Computed properties of PtAuSnGe7 (P1)

This crystal was derived from PtAuSn8 (C222; itself made from AuSn4 by substitution) by replacing 87.5% of the Sn by Ge in an ordered pattern.

Method
The geometry is from PBEsol (VASP, 500 eV cutoff). Values from the machine-learned potential PET-OMat-S follow a separate relaxation.

Computing times, on virtual CPUs of a shared server
Method | k-points | One run
PBEsol (VASP) | 5×5×5 | 2.9 min on 4 CPUs
PET-OMat-S | n/a | under 1 s on 1 CPU
One run is the wall time to compute the 10-atom cell from scratch, at fixed geometry with those k-points, plus any analysis of its bands, orbitals and charges, which differs between methods.

The density of states is a broadened average over interpolated bands, and can be 20% or more from the value at the Fermi level itself. In a related crystal, the density of states within 0.4 eV of E_F still moved on a denser k-mesh.

Properties
Method | Formation energy (eV/atom) | Volume per atom (Å³) | Bulk modulus (GPa) | Density of states within 0.4 eV of E_F (states/eV per atom)
PBEsol | −0.054 | 18.83 | n/a | 0.36
PET-OMat-S | −0.013 | 19.87 | 67 | n/a

It has no band gap in PBEsol.

Stability
At 0 K, PET-OMat-S finds no imaginary vibration in a supercell of 80 atoms. Its PBEsol energy of mixing from PtAuSn8 and PtAuGe8 in the C222 structure is +10 meV/atom.

Structure
The crystal is triclinic (P1). Its primitive cell in extended XYZ format, in Å:
10
Lattice="3.0237 -5.2964 -0.0321 2.9861 5.2754 0.0171 -0.0151 0.0278 5.9265" pbc="T T T"
Ge 2.073 -1.466 4.965
Ge 3.934 1.393 4.956
Ge 4.957 -1.4 3.834
Ge 3.924 -1.45 0.933
Ge 2.082 1.413 0.924
Ge 0.885 -1.262 2.103
Ge 1.108 1.419 3.954
Sn 5.042 1.503 2.049
Pt 2.955 -0.04 2.943
Au 2.987 5.224 5.885